Computed properties of FeRu3B4 (C2)

This crystal was built from RuB (Immm) by replacing 25% of the Ru by Fe in an ordered pattern.

Structure relaxed by r2SCAN in our DFT code. Also run on that structure: RPA@r2SCAN (VASP). Relaxed separately: PBEsol (our DFT code).

Computing times, on virtual CPUs of a shared AMD EPYC server
Method | k-points | One run
r2SCAN (our DFT code) | 10×10×7 | 2 min on 1 CPU
PBEsol (our DFT code) | 10×10×7 | 66 s on 1 CPU
RPA@r2SCAN (VASP) | n/a | not given
One run is the wall time to compute the 8-atom cell from scratch, at fixed geometry with those k-points, plus any analysis of its bands, orbitals and charges, which differs between methods. The RPA's time for a cell covers about twenty starts of its program, on the primitive cell and several k-meshes, which count as one run.

The properties listed below are for a state with no moment on Fe. The RPA's numerical error is about 5 meV per atom in a crystal with a clear gap and 15 in one without, or at times three times that, so it doesn't resolve smaller differences. Its formation energies count from magnetic elements whose own energies can be 0.1 to 0.2 eV per atom off. The density of states is a broadened average over interpolated bands, and can be 20% or more from the value at the Fermi level itself.

The crystal is monoclinic (C2). Its primitive cell in fractional coordinates:
a, b, c = 3.984, 3.984, 5.645 Å; α, β, γ = 110.03°, 69.97°, 90.29°
B 0.1637 0.8455 0.1522
B 0.65 0.3383 0.6653
B 0.3383 0.65 0.3347
B 0.8455 0.1637 0.8478
Fe 0.2565 0.2565 0
Ru 0.751 0.751 0.5
Ru 0.7489 0.7489 0
Ru 0.2461 0.2461 0.5

Property | Method and value
Formation energy (eV/atom) | r2SCAN gives −0.237, PBEsol gives −0.305, RPA@r2SCAN gives −0.213
Volume per atom (Å³) | r2SCAN gives 9.81, PBEsol gives 9.68
Bulk modulus (GPa) | PBEsol gives 304
Density of states within 0.4 eV of E_F (states/eV per atom) | r2SCAN gives 0.38, PBEsol gives 0.41
Shear modulus (GPa) | PBEsol gives 152
Debye temperature from elasticity (K) | PBEsol gives 653

It has no band gap in r2SCAN, and the states at the Fermi level are mainly Ru d and Fe d.

At 0 K, r2SCAN finds no imaginary vibration at the zone centre. Its r2SCAN energy of mixing from RuB and FeB in the Immm structure is +30 meV/atom. In RPA@r2SCAN (VASP), at the r2SCAN geometry, this crystal's energy of mixing from RuB and FeB in the Immm structure is 15.9 meV/atom.